Relaxed structures: Sn4S7Se

One point defect at a time was put into Sn4S7Se: S vacancy (site 4 of 7); S vacancy (site 6 of 7); S vacancy (site 7 of 7). The perfect cell has 24 atoms. Its lattice was held, and the atoms relaxed.

A neutral S vacancy (site 4 of 7) in Sn4S7Se (Pm), 24-atom cell, relaxed in PBE+D3(BJ) (VASP):
23
Lattice="6.3812 3.686 0.0012 -6.3812 3.686 -0.0012 0.0022 -3.686 11.7353" pbc="T T T"
S 0.008 0.03 0.037
S -3.174 1.85 0.036
S 3.208 1.868 0.047
S 0.024 3.716 0.052
Sn -1.046 1.872 1.511
Sn -4.235 3.712 1.502
Sn 2.15 3.717 1.536
Sn -1.046 5.559 1.524
S 1.083 1.869 3.005
S -2.115 3.705 2.986
S 4.292 3.728 2.995
S 1.083 5.584 2.989
S 3.497 2.014 5.757
S -0.016 4.008 5.752
S -3.226 1.824 5.856
Sn 0.949 1.625 6.635
Sn -2.119 3.685 7.263
Sn -2.323 -0.021 7.537
Sn -5.264 1.662 7.522
S -1.063 1.779 8.66
S -1.072 -1.843 8.829
Se 2.088 -0.02 8.841
Se 1.88 3.283 8.881

A neutral S vacancy (site 6 of 7) in Sn4S7Se (Pm), 24-atom cell, relaxed in PBE+D3(BJ) (VASP):
23
Lattice="6.3812 3.686 0.0012 -6.3812 3.686 -0.0012 0.0022 -3.686 11.7353" pbc="T T T"
S -0.014 7.344 0.058
Sn 2.206 3.496 0.859
Sn -1.086 1.84 1.477
Sn -4.362 3.514 1.739
Sn -0.904 5.511 1.737
S 1.074 1.813 2.883
S 4.238 3.639 2.884
S 1.229 5.194 2.947
S -2.155 3.688 3.038
S -0.011 0.028 5.863
S -3.199 1.872 5.858
S 3.162 1.874 5.877
S -0.016 3.695 5.851
Sn -2.134 0.03 7.35
Sn -5.346 1.87 7.318
Sn -2.132 3.715 7.335
Sn 1.033 1.877 7.355
S -1.073 -1.821 8.807
S -1.088 1.883 8.814
Se 2.11 0.027 8.992
Se -4.277 0.066 8.977
S -3.2 -1.502 11.709
S -0.333 0.165 11.701

A neutral S vacancy (site 7 of 7) in Sn4S7Se (Pm), 24-atom cell, relaxed in PBE+D3(BJ) (VASP):
23
Lattice="6.3812 3.686 0.0012 -6.3812 3.686 -0.0012 0.0022 -3.686 11.7353" pbc="T T T"
S -0.034 0.009 0.046
S -3.206 1.843 0.031
S 3.166 1.843 0.027
S -0.034 3.677 0.046
Sn -1.103 1.843 1.533
Sn -4.282 3.685 1.5
Sn 2.099 3.687 1.501
Sn -1.101 5.529 1.518
S 1.034 1.843 2.999
S -2.183 3.696 2.989
S 4.199 3.676 2.99
S 1.038 5.529 2.977
S -0.295 -0.176 5.758
S -0.295 3.862 5.758
S -3.155 1.843 5.874
Sn 1.293 1.843 6.639
Sn -5.331 1.843 7.262
Sn -1.992 0.151 7.549
Sn -1.992 3.535 7.549
S -0.642 1.843 8.743
S -1.035 -1.843 8.849
Se -4.233 -0.051 8.831
Se 2.148 0.051 8.833
